Relaxed structures: Ge2STe

One point defect at a time was put into Ge2STe: Te vacancy; Te interstitial; Li interstitial. The perfect cell has 32 atoms. Its lattice was held, and the atoms relaxed.

A neutral Te vacancy in Ge2STe (Cc), 32-atom cell, relaxed in PBEsol:
31
Lattice="8.4357 0 -0.1054 -3.8824 7.9671 5.7049 -3.8824 -7.9671 5.7049" pbc="T T T"
Ge 3.296 -3.234 2.668
Ge 3.14 1.254 2.917
Te 5.533 2.764 2.857
S 5.78 -1.057 3.046
Ge -0.762 0.406 2.986
S 1.598 3.136 2.964
Ge -0.799 -2.596 3.127
Ge 1.053 -1.137 4.659
S 3.788 -6.991 5.548
Ge 1.301 -4.745 5.49
Ge 1.379 3.161 5.493
Ge -2.905 7.219 5.545
S -0.343 -2.908 5.594
Te 3.691 4.999 5.639
Ge -2.884 -0.854 5.693
Te -0.45 0.913 5.721
Te -0.581 -6.892 5.824
Ge -3.062 -5.102 5.79
Te 3.573 -2.907 5.786
S 3.935 0.971 5.826
Ge -2.898 2.788 5.771
S -0.325 4.884 5.822
Ge 1.247 6.796 5.835
Ge -0.546 -3.119 8.524
Ge -4.819 0.857 8.482
Te 1.685 3.088 8.59
Ge -4.953 -2.804 8.687
Te -2.549 -1.02 8.719
S 1.905 -0.895 8.706
S -2.214 2.933 8.719
Ge -0.533 1.119 8.788

A neutral Te interstitial in Ge2STe (Cc), 32-atom cell, relaxed in PBEsol:
33
Lattice="8.4357 0 -0.1054 -3.8824 7.9671 5.7049 -3.8824 -7.9671 5.7049" pbc="T T T"
Ge 3.152 -3.31 2.641
Ge -0.489 1.404 2.597
S 4.258 -1.044 2.719
Ge -0.601 -3.402 2.782
S 1.466 3.315 2.836
Te 1.322 -1.063 2.917
Ge 3.128 1.24 2.894
Te 5.594 2.912 2.852
Te -1.758 -0.963 3.2
Ge 1.302 3.238 5.415
Ge 1.385 -4.843 5.554
Ge -2.857 7.179 5.572
S 4.013 -6.834 5.744
Ge -2.823 -4.992 5.683
Te 3.683 -2.944 5.682
Te 3.702 4.957 5.66
Te -0.584 -6.897 5.781
S -0.246 -3.024 5.803
Ge 1.359 -1.152 5.789
S 3.92 0.92 5.784
Ge -2.903 2.784 5.782
S -0.48 4.882 5.753
Ge -2.786 -0.813 5.918
Te -0.494 1.018 5.864
Ge 1.081 6.769 6.016
Ge -0.573 -3.066 8.323
Ge -4.78 0.84 8.416
Te 1.698 2.93 8.471
Ge -4.882 -2.825 8.62
S 1.923 -0.968 8.582
Ge -0.683 1.096 8.637
S -2.49 2.73 8.673
Te -2.498 -1.031 8.764

A neutral Li interstitial in Ge2STe (Cc), 32-atom cell, relaxed in PBEsol:
33
Lattice="8.4357 0 -0.1054 -3.8824 7.9671 5.7049 -3.8824 -7.9671 5.7049" pbc="T T T"
Ge 3.196 -3.258 2.614
Ge -0.962 0.859 2.719
Te 1.303 -1.052 2.823
S 5.856 -0.999 2.796
Ge 3.109 1.388 2.755
Te 5.54 2.949 2.844
S 1.505 3.13 2.828
Ge -0.967 -2.865 2.963
Li 3.785 -0.802 4.032
Ge 1.343 -4.825 5.55
Ge 1.37 3.174 5.576
Ge -2.901 7.137 5.561
Te -0.564 -6.967 5.747
S 3.844 -7.011 5.686
S -0.364 -3.023 5.747
Te -0.533 1.004 5.741
Te 3.664 4.97 5.681
Ge -2.934 -5.169 5.806
Te 3.668 -3.015 5.763
Ge 1.261 -1.199 5.773
S 4.005 0.894 5.82
Ge -2.879 2.801 5.828
S -0.32 4.93 5.84
Ge -2.637 -0.896 5.941
Ge 1.348 6.792 5.96
Ge -0.634 -3.087 8.387
Ge -4.89 0.821 8.418
S 1.838 -0.956 8.496
Te 1.677 2.941 8.525
Ge -0.664 1.155 8.63
S -2.351 2.964 8.599
Ge -4.956 -2.782 8.666
Te -2.536 -1.021 8.719
